Relaxed structures: HfZrCS

One point defect at a time was put into HfZrCS: S-on-C antisite (next to 6 Zr); S vacancy; C interstitial. The perfect cell has 32 atoms. Its lattice was held, and the atoms relaxed.

HfZrCS (P-3m1), relaxed in r2SCAN+D3(BJ)+SOC:
{"group": "P-3m1", "cell": {"a": 3.386, "c": 12.068}, "sites": [["C", "1a", 0, 0, 0], ["C", "1b", 0, 0, 0.5], ["Hf", "2d", "1/3", "2/3", 0.099], ["S", "2d", "1/3", "2/3", 0.7542], ["Zr", "2d", "1/3", "2/3", 0.3986]]}

A neutral S-on-C antisite (next to 6 Zr) in HfZrCS (P-3m1), 32-atom cell, relaxed in r2SCAN:
{"group": "P-3m1", "cell": {"a": 6.804, "c": 12.116}, "sites": [["C", "1a", 0, 0, 0], ["C", "3e", 0, 0.5, 0], ["C", "3f", 0, 0.5, 0.5], ["Hf", "2d", "1/3", "2/3", 0.902], ["Hf", "6i", 0.1658, 0.3315, 0.0981], ["S", "1b", 0, 0, 0.5], ["S", "2d", "1/3", "2/3", 0.2413], ["S", "6i", 0.1672, 0.3343, 0.7551], ["Zr", "2d", "1/3", "2/3", 0.6029], ["Zr", "6i", 0.178, 0.356, 0.394]]}

A neutral S-on-C antisite (next to 6 Zr) in HfZrCS (P-3m1), 32-atom cell, relaxed in PBEsol:
{"group": "P-3m1", "cell": {"a": 6.729, "c": 12.036}, "sites": [["C", "1a", 0, 0, 0], ["C", "3e", 0, 0.5, 0], ["C", "3f", 0, 0.5, 0.5], ["Hf", "2d", "1/3", "2/3", 0.901], ["Hf", "6i", 0.1658, 0.3316, 0.0991], ["S", "1b", 0, 0, 0.5], ["S", "2d", "1/3", "2/3", 0.2418], ["S", "6i", 0.1672, 0.3344, 0.7546], ["Zr", "2d", "1/3", "2/3", 0.6035], ["Zr", "6i", 0.177, 0.354, 0.3935]]}

A neutral S-on-C antisite (next to 6 Zr) in HfZrCS (P-3m1), 32-atom cell, relaxed in r2SCAN+D3(BJ)+SOC:
{"group": "P-3m1", "cell": {"a": 6.772, "c": 12.068}, "sites": [["C", "1a", 0, 0, 0], ["C", "3e", 0, 0.5, 0], ["C", "3f", 0, 0.5, 0.5], ["Hf", "2d", "1/3", "2/3", 0.9018], ["Hf", "6i", 0.1658, 0.3315, 0.0983], ["S", "1b", 0, 0, 0.5], ["S", "2d", "1/3", "2/3", 0.2411], ["S", "6i", 0.1671, 0.3343, 0.7551], ["Zr", "2d", "1/3", "2/3", 0.6032], ["Zr", "6i", 0.1778, 0.3556, 0.3937]]}

A neutral S vacancy in HfZrCS (P-3m1), 32-atom cell, relaxed in r2SCAN:
{"group": "P3m1", "cell": {"a": 6.804, "c": 12.116}, "sites": [["C", "1b", "1/3", "2/3", 0.502], ["C", "1b", "1/3", "2/3", 0.9979], ["C", "3d", 0.3331, 0.1666, 0.5018], ["C", "3d", 0.3337, 0.1669, 0.9984], ["Hf", "1a", 0, 0, 0.0965], ["Hf", "1c", "2/3", "1/3", 0.9012], ["Hf", "3d", 0.0008, 0.5004, 0.0989], ["Hf", "3d", 0.1677, 0.3354, 0.9002], ["S", "1c", "2/3", "1/3", 0.2458], ["S", "3d", 0.1661, 0.3321, 0.2457], ["S", "3d", 0.5001, 0.0002, 0.7541], ["Zr", "1a", 0, 0, 0.4011], ["Zr", "1c", "2/3", "1/3", 0.6014], ["Zr", "3d", 0.0003, 0.5001, 0.3988], ["Zr", "3d", 0.168, 0.3359, 0.6024]]}

A neutral S vacancy in HfZrCS (P-3m1), 32-atom cell, relaxed in PBEsol:
{"group": "P3m1", "cell": {"a": 6.729, "c": 12.036}, "sites": [["C", "1b", "1/3", "2/3", 0.5022], ["C", "1b", "1/3", "2/3", 0.9978], ["C", "3d", 0.3331, 0.1665, 0.5018], ["C", "3d", 0.3336, 0.1668, 0.9982], ["Hf", "1a", 0, 0, 0.0979], ["Hf", "1c", "2/3", "1/3", 0.9001], ["Hf", "3d", 0.0007, 0.5004, 0.1001], ["Hf", "3d", 0.1678, 0.3355, 0.8992], ["S", "1c", "2/3", "1/3", 0.2464], ["S", "3d", 0.0003, 0.5001, 0.7535], ["S", "3d", 0.1661, 0.3321, 0.2464], ["Zr", "1a", 0, 0, 0.3998], ["Zr", "1c", "2/3", "1/3", 0.6024], ["Zr", "3d", 0.0003, 0.5002, 0.3977], ["Zr", "3d", 0.168, 0.336, 0.6031]]}

A neutral S vacancy in HfZrCS (P-3m1), 32-atom cell, relaxed in r2SCAN+D3(BJ)+SOC:
{"group": "P3m1", "cell": {"a": 6.772, "c": 12.068}, "sites": [["C", "1b", "1/3", "2/3", 0.5023], ["C", "1b", "1/3", "2/3", 0.9976], ["C", "3d", 0.3331, 0.1665, 0.5018], ["C", "3d", 0.3337, 0.1669, 0.9983], ["Hf", "1a", 0, 0, 0.0968], ["Hf", "1c", "2/3", "1/3", 0.9009], ["Hf", "3d", 0.0009, 0.5004, 0.0992], ["Hf", "3d", 0.1674, 0.3349, 0.8997], ["S", "1c", "2/3", "1/3", 0.2457], ["S", "3d", 0.1661, 0.3321, 0.2457], ["S", "3d", 0.5001, 0.0002, 0.7541], ["Zr", "1a", 0, 0, 0.4007], ["Zr", "1c", "2/3", "1/3", 0.6018], ["Zr", "3d", 0.0003, 0.5002, 0.3985], ["Zr", "3d", 0.1677, 0.3354, 0.6029]]}

A neutral C interstitial in HfZrCS (P-3m1), 32-atom cell, relaxed in r2SCAN:
{"group": "C2/m", "cell": {"a": 11.785, "b": 6.804, "c": 12.116, "beta": 90.0}, "sites": [["C", "2a", 0, 0, 0], ["C", "2b", 0, 0.5, 0], ["C", "2d", 0, 0.5, 0.5], ["C", "4e", 0.25, 0.25, 0], ["C", "4f", 0.25, 0.25, 0.5], ["C", "4i", 0.0394, 0, 0.54], ["Hf", "4i", 0.1673, 0.5, 0.9018], ["Hf", "4i", 0.1682, 0, 0.9016], ["Hf", "8j", 0.0817, 0.2477, 0.0979], ["S", "4i", 0.1541, 0.5, 0.2409], ["S", "4i", 0.1649, 0, 0.2453], ["S", "8j", 0.0875, 0.2515, 0.7573], ["Zr", "4i", 0.1674, 0.5, 0.6028], ["Zr", "4i", 0.1917, 0, 0.6122], ["Zr", "8j", 0.0807, 0.2438, 0.4013]]}

A neutral C interstitial in HfZrCS (P-3m1), 32-atom cell, relaxed in PBEsol:
{"group": "C2/m", "cell": {"a": 11.655, "b": 6.729, "c": 12.036, "beta": 90.0}, "sites": [["C", "2a", 0, 0, 0], ["C", "2b", 0, 0.5, 0], ["C", "2d", 0, 0.5, 0.5], ["C", "4e", 0.25, 0.25, 0], ["C", "4f", 0.25, 0.25, 0.5], ["C", "4i", 0.0404, 0, 0.5394], ["Hf", "4i", 0.1673, 0.5, 0.9009], ["Hf", "4i", 0.1684, 0, 0.9005], ["Hf", "8j", 0.0817, 0.2476, 0.0987], ["S", "4i", 0.153, 0.5, 0.2411], ["S", "4i", 0.1652, 0, 0.2459], ["S", "8j", 0.0873, 0.2511, 0.7562], ["Zr", "4i", 0.1673, 0.5, 0.6035], ["Zr", "4i", 0.1928, 0, 0.6133], ["Zr", "8j", 0.0807, 0.2441, 0.4006]]}

A neutral C interstitial in HfZrCS (P-3m1), 32-atom cell, relaxed in r2SCAN+D3(BJ)+SOC:
{"group": "C2/m", "cell": {"a": 11.73, "b": 6.772, "c": 12.068, "beta": 90.0}, "sites": [["C", "2a", 0, 0, 0], ["C", "2b", 0, 0.5, 0], ["C", "2d", 0, 0.5, 0.5], ["C", "4e", 0.25, 0.25, 0], ["C", "4f", 0.25, 0.25, 0.5], ["C", "4i", 0.0394, 0, 0.5402], ["Hf", "4i", 0.1673, 0.5, 0.9016], ["Hf", "4i", 0.1683, 0, 0.9014], ["Hf", "8j", 0.0817, 0.2477, 0.0981], ["S", "4i", 0.1538, 0.5, 0.2408], ["S", "4i", 0.1649, 0, 0.2452], ["S", "8j", 0.0875, 0.2514, 0.7572], ["Zr", "4i", 0.1674, 0.5, 0.6031], ["Zr", "4i", 0.1919, 0, 0.6126], ["Zr", "8j", 0.0807, 0.2439, 0.4009]]}
